Relaxed structures: CdHgZn2S4

Films of CdHgZn2S4 with (010) faces were cut to different thicknesses. Each has the bulk's composition, and bare surfaces. Indices refer to the conventional cell of the ordered crystal (Cm). On the hexagonal axes of the simpler crystal in which Cd and Hg aren't told apart, (010) is of the type {11-20}. The in-plane lattice was held at the bulk's, and all atoms relaxed.

CdHgZn2S4 (Cm), relaxed in PBEsol (GPAW):
{"group": "Cm", "cell": {"a": 14.777, "b": 3.941, "c": 6.817, "beta": 117.46}, "sites": [["Cd", "2a", 0.2525, 0, 0.9194], ["Hg", "2a", 0.2572, 0.5, 0.4229], ["S", "2a", 0.1747, 0, 0.1735], ["S", "2a", 0.1765, 0.5, 0.6778], ["S", "2a", 0.444, 0, 0.1112], ["S", "2a", 0.4483, 0.5, 0.6148], ["Zn", "2a", 0.0002, 0.5, 0.4982], ["Zn", "2a", 0.4985, 0.5, 0.0009]]}

The (010) surface of CdHgZn2S4 (Cm), 3.9 Å film, relaxed in PBEsol (GPAW):
16
Lattice="13.1124 -0.0004 0 -0.0011 6.8167 0 0 0 14.9716" pbc="T T F"
S 4.366 3.354 6.177
S 10.883 3.378 6.242
S 0.829 1.189 6.51
S 7.382 1.176 6.476
Zn 6.41 3.117 7.095
Zn 12.935 3.114 7.122
Cd 3.172 1.447 7.171
Hg 9.722 1.401 7.225
Hg 3.166 4.81 7.747
Cd 9.728 4.855 7.801
Zn 6.378 6.523 7.85
Zn 12.965 6.525 7.877
S 0.825 4.584 8.496
S 7.385 4.597 8.462
S 4.326 6.787 8.73
S 10.921 6.762 8.794

The (010) surface of CdHgZn2S4 (Cm), 5.9 Å film, relaxed in PBEsol (GPAW):
24
Lattice="13.1124 -0.0004 0 -0.0011 6.8167 0 0 0 16.9432" pbc="T T F"
S 4.308 3.538 6.246
S 10.89 3.612 6.286
S 0.754 1.031 6.485
S 7.272 0.978 6.482
Hg 9.602 1.607 6.75
Cd 3.122 1.477 6.795
Zn 6.364 2.996 6.955
Zn 12.948 3.026 6.96
Zn 0.072 0.005 8.472
S 4.295 0.021 8.472
S 10.837 0.09 8.472
Hg 3.416 4.426 8.472
S 0.803 4.511 8.472
S 7.383 4.45 8.472
Cd 10.001 4.563 8.472
Zn 6.656 6.746 8.472
Zn 6.364 2.996 9.988
Zn 12.948 3.026 9.983
Cd 3.122 1.477 10.148
Hg 9.602 1.607 10.194
S 0.754 1.031 10.458
S 7.272 0.978 10.461
S 4.308 3.538 10.697
S 10.89 3.612 10.657

The (010) surface of CdHgZn2S4 (Cm), 7.9 Å film, relaxed in PBEsol (GPAW):
32
Lattice="13.1124 -0.0004 0 -0.0011 6.8167 0 0 0 18.9148" pbc="T T F"
S 4.314 3.495 6.161
S 10.881 3.532 6.176
S 7.257 1.046 6.531
S 0.76 1.074 6.546
Cd 3.12 1.51 6.942
Hg 9.613 1.56 6.86
Zn 6.328 3.045 7.045
Zn 12.894 3.038 7.038
Hg 3.314 4.499 8.232
Cd 9.907 4.54 8.248
Zn 0.057 6.801 8.444
S 10.83 0.028 8.5
S 0.762 4.519 8.505
S 7.355 4.507 8.49
Zn 6.617 6.77 8.452
S 4.274 0.021 8.553
S 0.799 1.099 10.424
S 7.319 1.111 10.41
S 4.273 3.437 10.414
S 10.83 3.429 10.362
Zn 0.061 3.361 10.463
Zn 6.614 3.392 10.471
Cd 3.352 1.131 10.667
Hg 9.871 1.091 10.683
Zn 6.337 6.447 11.876
Zn 12.884 6.453 11.87
Cd 9.676 4.918 11.973
Hg 3.056 4.969 12.055
S 0.7 4.455 12.384
S 7.316 4.482 12.369
S 4.325 0.124 12.739
S 10.871 0.086 12.754

The (010) surface of CdHgZn2S4 (Cm), 9.9 Å film, relaxed in PBEsol (GPAW):
40
Lattice="13.1124 -0.0004 0 -0.0011 6.8167 0 0 0 20.8865" pbc="T T F"
S 4.311 3.528 6.172
S 10.888 3.601 6.223
S 7.225 1.025 6.557
S 0.74 1.076 6.557
Hg 9.542 1.664 6.744
Cd 3.106 1.522 6.846
Zn 6.307 3.033 7.066
Zn 12.891 3.039 7.064
S 10.822 0.049 8.336
Hg 3.301 4.461 8.291
Cd 9.913 4.548 8.35
S 4.276 6.809 8.41
Zn 0.04 0.001 8.482
S 0.755 4.534 8.529
S 7.35 4.491 8.522
Zn 6.614 6.753 8.508
S 0.765 1.106 10.443
Cd 3.3 1.073 10.443
S 7.313 1.075 10.443
Hg 9.879 1.058 10.443
Zn 6.606 3.346 10.443
Zn 0.04 3.368 10.443
S 4.267 3.4 10.443
S 10.816 3.455 10.443
Zn 0.04 0.001 12.405
S 0.755 4.534 12.358
S 7.35 4.491 12.364
Zn 6.614 6.753 12.378
Cd 9.913 4.548 12.536
S 4.276 6.809 12.477
S 10.822 0.049 12.55
Hg 3.301 4.461 12.595
Zn 6.307 3.033 13.821
Zn 12.891 3.039 13.823
Cd 3.106 1.522 14.04
Hg 9.542 1.664 14.143
S 7.225 1.025 14.329
S 0.74 1.076 14.33
S 4.311 3.528 14.714
S 10.888 3.601 14.663
